Relaxed structures: Pb2SnCd2S5

Films of Pb2SnCd2S5 with (11-20) faces were cut to different thicknesses. Each has the bulk's composition, and bare surfaces. The in-plane lattice was held at the bulk's, and all atoms relaxed.

The (11-20) surface of Pb2SnCd2S5 (R3m), 4.0 Å film, relaxed in PBEsol (VASP):
20
Lattice="16.4703 -0.0003 0 -0.9814 6.8946 0 0 0 15.0102" pbc="T T F"
Pb 2.468 6.089 6.391
Sn 15.969 3.291 6.511
Pb 9.228 4.799 6.506
S 14.002 6.1 6.513
S 8.181 0.318 6.565
S 11.162 2.548 6.6
S 4.334 3.696 6.6
S 1.378 1.337 6.902
Cd 6.308 1.993 7.322
Cd 13.14 0.853 7.356
Cd 12.649 4.3 7.654
Cd 5.818 5.44 7.688
S 0.888 4.784 8.109
S 4.825 0.249 8.41
S 7.69 3.766 8.445
S 10.671 5.995 8.411
Pb 9.719 1.352 8.504
S 14.493 2.653 8.497
Sn 15.478 6.738 8.499
Pb 2.958 2.641 8.62

The (11-20) surface of Pb2SnCd2S5 (R3m), 6.0 Å film, relaxed in PBEsol (VASP):
30
Lattice="16.4703 -0.0003 0 -0.9814 6.8946 0 0 0 17.0204" pbc="T T F"
S 1.442 1.326 6.446
Pb 8.992 5.094 6.447
Sn -0.183 3.208 6.513
S 4.884 3.781 6.522
Pb 2.201 6.189 6.484
S 7.899 0.034 6.595
S 11.504 2.73 6.572
S 13.515 5.896 6.591
Cd 12.985 0.856 6.755
Cd 6.44 1.963 6.804
S 4.708 0.266 8.51
Pb 9.804 1.538 8.51
S 14.805 2.365 8.51
Pb 3.217 2.719 8.51
S 7.915 3.672 8.51
Cd 12.496 4.265 8.51
S 0.958 4.738 8.51
Cd 5.788 5.365 8.51
S 10.439 6.076 8.51
Sn 15.099 6.811 8.51
Cd 6.44 1.963 10.216
Cd 12.985 0.856 10.265
S 7.899 0.034 10.426
S 11.504 2.73 10.449
S 13.515 5.896 10.429
Sn -0.183 3.208 10.507
S 4.884 3.781 10.498
Pb 2.201 6.189 10.536
S 1.442 1.326 10.574
Pb 8.992 5.094 10.574

The (11-20) surface of Pb2SnCd2S5 (R3m), 8.0 Å film, relaxed in PBEsol (VASP):
40
Lattice="16.4703 -0.0003 0 -0.9814 6.8946 0 0 0 19.0307" pbc="T T F"
S 11.2 2.585 6.245
Sn -0.414 3.342 6.215
Pb 2.451 6.142 6.227
S 13.908 6.088 6.164
S 1.38 1.334 6.321
Pb 9.195 4.792 6.348
S 8.115 0.243 6.351
S 4.474 3.681 6.374
Cd 13.049 0.85 6.894
Cd 6.32 1.966 7.028
Cd 12.673 4.276 7.355
Cd 5.814 5.421 7.612
S 0.891 4.808 7.942
Sn 16.384 0.049 8.093
S 14.53 2.534 8.128
S 10.714 5.996 8.204
S 4.845 0.264 8.274
Pb 9.739 1.375 8.3
Pb 2.893 2.621 8.294
S 7.71 3.681 8.321
S 8.201 0.233 10.71
Pb 9.248 4.823 10.731
Pb 2.402 6.068 10.736
S 11.205 2.549 10.826
S 4.355 3.711 10.756
Sn 15.893 3.497 10.938
S 14.039 5.982 10.903
S 1.382 1.36 11.089
Cd 6.304 1.973 11.419
Cd 13.164 0.829 11.676
Cd 5.83 5.413 12.002
Cd 12.558 4.298 12.137
S 4.965 0.233 12.657
Pb 9.686 1.345 12.683
S 7.624 3.69 12.68
S 0.89 4.781 12.709
Pb 2.941 2.694 12.804
S 10.709 6.032 12.786
Sn -0.905 6.79 12.816
S 14.399 2.641 12.866
